Crystal record: Ta4Fe4BiSb3 (P-43m)

This crystal was modelled from NbFeSb (F-43m) by replacing Nb by Ta, then replacing 25% of the Sb by Bi in an ordered pattern.

We optimised the atoms and lattice with plane-wave r2SCAN in VASP, keeping the symmetry. We then ran LDA (GPAW) on the result. For comparison we relaxed it with PBEsol (VASP) and the machine-learned potential MACE-MPA-0.

Computing times, on virtual CPUs of a shared Intel Xeon server
Method | k-points | One run
r2SCAN (VASP) | 5×5×5 | not given
PBEsol (VASP) | 5×5×5 | not given
LDA (GPAW) | 5×5×5 | 5 min on 2 CPUs
rSCAN (VASP) | 5×5×5 | not given
MACE-MPA-0 | n/a | under 1 s on 1 CPU
One run is the wall time to compute the 12-atom cell from scratch, at fixed geometry with those k-points, plus any analysis of its bands, orbitals and charges, which differs between methods.

The properties listed below are for a state with no moment on Fe. Spin-orbit coupling is left out of the properties listed below, though the crystal holds Bi.

The crystal is cubic (P-43m). Its primitive cell in POSCAR format:
Ta4Fe4BiSb3
1.0
0 -5.9472 0
-5.9472 0 0
0 0 -5.9472
Fe Ta Bi Sb
4 4 1 3
Direct
0.2474 0.2474 0.2474
0.2474 0.7526 0.7526
0.7526 0.2474 0.7526
0.7526 0.7526 0.2474
0 0 0
0 0.5 0.5
0.5 0 0.5
0.5 0.5 0
0.5 0.5 0.5
0.5 0 0
0 0.5 0
0 0 0.5

Property | r2SCAN | PBEsol | MACE-MPA-0 | LDA
Band gap (eV) | 1.04 | 0.81 | n/a | 0.78
Formation energy (eV/atom) | −0.078 | −0.251 | −0.057 | n/a
Volume per atom (Å³) | 17.53 | 17.26 | 17.30 | n/a
Bulk modulus (GPa) | n/a | n/a | 218 | n/a
Harmonic-mean electron mass (m_e) | 0.363 | 0.349 | n/a | n/a

In r2SCAN the gap is indirect; the valence edge is mainly Fe d; the conduction edge is mainly Ta d.

At 0 K, MACE-MPA-0 finds no imaginary vibration at the zone centre. Its r2SCAN energy of mixing from TaFeSb and TaFeBi in the F-43m structure is +4 meV/atom.